Relaxed structures: Ta2WMoS8

In Ta2WMoS8, one W atom in 4 was replaced by Nb or Sb. All runs used one cell of 48 atoms, in which the atoms and the lattice relaxed.

Ta2WMoS8 (P-6m2), relaxed in rev-vdW-DF2 (VASP):
{"group": "P-6m2", "cell": {"a": 3.245, "c": 24.504}, "sites": [["Mo", "1d", "1/3", "2/3", 0.5], ["S", "2g", 0, 0, 0.0632], ["S", "2g", 0, 0, 0.4371], ["S", "2h", "1/3", "2/3", 0.1853], ["S", "2h", "1/3", "2/3", 0.3154], ["Ta", "2g", 0, 0, 0.2504], ["W", "1c", "1/3", "2/3", 0]]}

Nb substituting for W in Ta2WMoS8 (P-6m2), 1 in 4, relaxed in r2SCAN+D3(BJ) (VASP):
{"group": "P-6m2", "cell": {"a": 6.518, "c": 24.517}, "sites": [["Mo", "1b", 0, 0, 0.5], ["Mo", "3k", 0, 0.5, 0.5], ["Nb", "1a", 0, 0, 0], ["S", "2g", 0, 0, 0.1859], ["S", "2g", 0, 0, 0.3141], ["S", "2h", "1/3", "2/3", 0.0617], ["S", "2h", "1/3", "2/3", 0.4378], ["S", "6n", 0, 0.5, 0.1859], ["S", "6n", 0.3333, 0.1667, 0.4378], ["S", "6n", 0.3391, 0.1696, 0.0627], ["S", "6n", 0.5, 0, 0.3141], ["Ta", "2h", "1/3", "2/3", 0.25], ["Ta", "6n", 0.3331, 0.1665, 0.25], ["W", "3j", 0.501, 0.002, 0]]}

Nb substituting for W in Ta2WMoS8 (P-6m2), 1 in 4, relaxed in rev-vdW-DF2 (VASP):
{"group": "P-6m2", "cell": {"a": 6.512, "c": 24.507}, "sites": [["Mo", "1b", 0, 0, 0.5], ["Mo", "3k", 0.5, 0, 0.5], ["Nb", "1a", 0, 0, 0], ["S", "2g", 0, 0, 0.1852], ["S", "2g", 0, 0, 0.3149], ["S", "2h", "1/3", "2/3", 0.0625], ["S", "2h", "1/3", "2/3", 0.4372], ["S", "6n", 0, 0.5, 0.3149], ["S", "6n", 0, 0.5, 0.1851], ["S", "6n", 0.3333, 0.1667, 0.4372], ["S", "6n", 0.3388, 0.1694, 0.0634], ["Ta", "2h", "1/3", "2/3", 0.25], ["Ta", "6n", 0.3333, 0.1666, 0.25], ["W", "3j", 0.501, 0.002, 0]]}

Sb substituting for W in Ta2WMoS8 (P-6m2), 1 in 4, relaxed in r2SCAN+D3(BJ) (VASP):
{"group": "P-6m2", "cell": {"a": 6.575, "c": 24.446}, "sites": [["Mo", "1b", 0, 0, 0.5], ["Mo", "3k", 0.5, 0.0001, 0.5], ["S", "2g", 0, 0, 0.1876], ["S", "2g", 0, 0, 0.3121], ["S", "2h", "1/3", "2/3", 0.0615], ["S", "2h", "1/3", "2/3", 0.438], ["S", "6n", 0.0024, 0.5012, 0.3143], ["S", "6n", 0.0028, 0.5014, 0.1855], ["S", "6n", 0.3333, 0.1666, 0.438], ["S", "6n", 0.3533, 0.1767, 0.0638], ["Sb", "1a", 0, 0, 0], ["Ta", "2h", "1/3", "2/3", 0.25], ["Ta", "6n", 0.3433, 0.1716, 0.2499], ["W", "3j", 0.5023, 0.0046, 0]]}

Sb substituting for W in Ta2WMoS8 (P-6m2), 1 in 4, relaxed in rev-vdW-DF2 (VASP):
{"group": "P-6m2", "cell": {"a": 6.57, "c": 24.398}, "sites": [["Mo", "1b", 0, 0, 0.5], ["Mo", "3k", 0.5, 0, 0.5], ["S", "2g", 0, 0, 0.1852], ["S", "2g", 0, 0, 0.3143], ["S", "2h", "1/3", "2/3", 0.0624], ["S", "2h", "1/3", "2/3", 0.4373], ["S", "6n", 0.0001, 0.5, 0.3146], ["S", "6n", 0.0007, 0.5003, 0.185], ["S", "6n", 0.3333, 0.1667, 0.4373], ["S", "6n", 0.3557, 0.1779, 0.065], ["Sb", "1a", 0, 0, 0], ["Ta", "2h", "1/3", "2/3", 0.2499], ["Ta", "6n", 0.3344, 0.1672, 0.2498], ["W", "3j", 0.5022, 0.0043, 0]]}
